Cubic NbCoCu4 from first principles

This crystal was modelled from NbIrCu4 (F-43m) by replacing Ir by Co.

We optimised the atoms and lattice with plane-wave r2SCAN in our DFT code, keeping the symmetry. For comparison we relaxed it with the hybrid HSE06 (our DFT code), PBEsol (our DFT code) and the machine-learned potential PET-OMat-S.

Computing times, on virtual CPUs of a shared AMD EPYC server
Method | k-points | One run
r2SCAN (our DFT code) | 9×9×9 | 40 s on 1 CPU
PBEsol (our DFT code) | 9×9×9 | 22 s on 1 CPU
MS1 (VASP) | 9×9×9 | not given
r2SCAN+rVV10 (our DFT code) | 9×9×9 | 28 s on 1 CPU
HSE06 (our DFT code) | 7×7×7 | 53 s on 4 CPUs
PET-OMat-S | n/a | under 1 s on 1 CPU
One run is the wall time to compute the 6-atom cell from scratch, at fixed geometry with those k-points, plus any analysis of its bands, orbitals and charges, which differs between methods.

The properties listed below are for a state with no moment on Co. HSE06 tends to make a metal's bands too wide and its moments too large, so a GGA is often nearer to measurement. The density of states is a broadened average over interpolated bands, and can be 20% or more from the value at the Fermi level itself. A review of the runs doubts the shear modulus, bulk modulus, volume per atom, density of states, formation energy and highest phonon at Γ from r2SCAN (our DFT code), r2SCAN+rVV10 (our DFT code), MS1 (VASP) and HSE06 (our DFT code), as a missing or small moment may come from starting with too little spin, or none.

Property | r2SCAN | HSE06 | PBEsol | PET-OMat-S
Formation energy (eV/atom) | 0.129 | 0.299 | 0.077 | 0.104
Volume per atom (Å³) | 12.26 | 12.40 | 12.12 | 12.63
Bulk modulus (GPa) | 196 | 179 | 199 | 164
Density of states at E_F (states/eV per atom) | 0.38 | 0.16 | 0.43 | n/a
Shear modulus (GPa) | 74 | 53 | 78 | 63
Debye temperature from elasticity (K) | 411 | 350 | 421 | 380
Highest phonon at Γ (cm⁻¹) | n/a | 400 | 418 | 396

It has no band gap in r2SCAN. It has none in HSE06 either.

At 0 K, PBEsol finds no imaginary vibration at the zone centre. In r2SCAN it is unstable against its elements.

The crystal is cubic (F-43m). Its primitive cell in extended XYZ format, in Å:
6
Lattice="0 3.326 3.326 3.326 0 3.326 3.326 3.326 0" pbc="T T T"
Cu 4.153 2.499 4.153
Cu 4.153 4.153 2.499
Cu 2.499 2.499 2.499
Cu 2.499 4.153 4.153
Nb 0 0 0
Co 4.989 4.989 4.989